Computed properties of AlPSeS2 (C2/m)

This crystal was built from AlAsSe3 (C2/m) by replacing As by P, then replacing 66.7% of the Se by S in an ordered pattern.

r2SCAN+D3(BJ): meta-GGA DFT (our DFT code), gave the structure
HSE06+D3(BJ): hybrid DFT (our DFT code), relaxed for itself

Computing times, on virtual CPUs of a shared Intel Xeon server
Method | k-points | One run
r2SCAN+D3(BJ) (our DFT code) | 8×8×8 | 3 min on 2 CPUs
r2SCAN+D3(BJ) (VASP) | 8×8×8 | not given
r2SCAN+rVV10 (VASP) | 8×8×8 | not given
MN15 (VASP) | 4×4×4 | not given
HSE06+D3(BJ) (our DFT code) | 5×5×5 | 80 s on 4 CPUs
One run is the wall time to compute the 10-atom cell from scratch, at fixed geometry with those k-points, plus any analysis of its bands, orbitals and charges, which differs between methods. Semilocal runs correct the energies, forces and stresses of HSE06+D3(BJ) (our DFT code) for a coarse k-mesh, and a single run's time leaves them out.

The formation energy's elemental references include orthorhombic P and the S8 molecule. HSE06+D3(BJ) (our DFT code): In tests on layered crystals, this functional made a layer's own lattice about 1% too small, and put the layers about 3% too close. The HSE06+D3(BJ) k-mesh is coarse, which can put its gap about 0.05 eV off.

The crystal is monoclinic (C2/m). Its primitive cell in POSCAR format:
AlPSeS2
1.0
0 -3.3174 0
-8.1981 1.6587 -0.4684
-3.0698 1.6587 -8.9278
Al P S Se
2 2 4 2
Direct
0.8347 0.0813 0.5881
0.1653 0.9187 0.4119
0.5499 0.3518 0.7481
0.4501 0.6482 0.2519
0.8699 0.6359 0.104
0.1301 0.3641 0.896
0.6972 0.7987 0.5957
0.3028 0.2013 0.4043
0.5748 0.9447 0.2049
0.4252 0.0553 0.7951

At 0 K, r2SCAN+D3(BJ) finds no imaginary vibration at the zone centre. Its r2SCAN+D3(BJ) energy of mixing from AlPSe3 and AlPS3 in the C2/m structure is +30 meV/atom.

Property | Method and value
Band gap (eV) | r2SCAN+D3(BJ) gives 0.82, HSE06+D3(BJ) gives 1.38
Formation energy (eV/atom) | r2SCAN+D3(BJ) gives −0.569, HSE06+D3(BJ) gives −0.566
Volume per atom (Å³) | r2SCAN+D3(BJ) gives 23.80, HSE06+D3(BJ) gives 22.48
Harmonic-mean electron mass (m_e) | r2SCAN+D3(BJ) gives 0.367, HSE06+D3(BJ) gives 0.358

In r2SCAN+D3(BJ) the gap is direct; the valence edge is mainly Se p. MN15 typically makes a semiconductor's gap 1.1 eV too wide. The hybrid MN15 in the program VASP disagrees on the band gap, giving 3.35 eV. rVV10 in our DFT code disagrees on the band gap, giving 0.38 eV.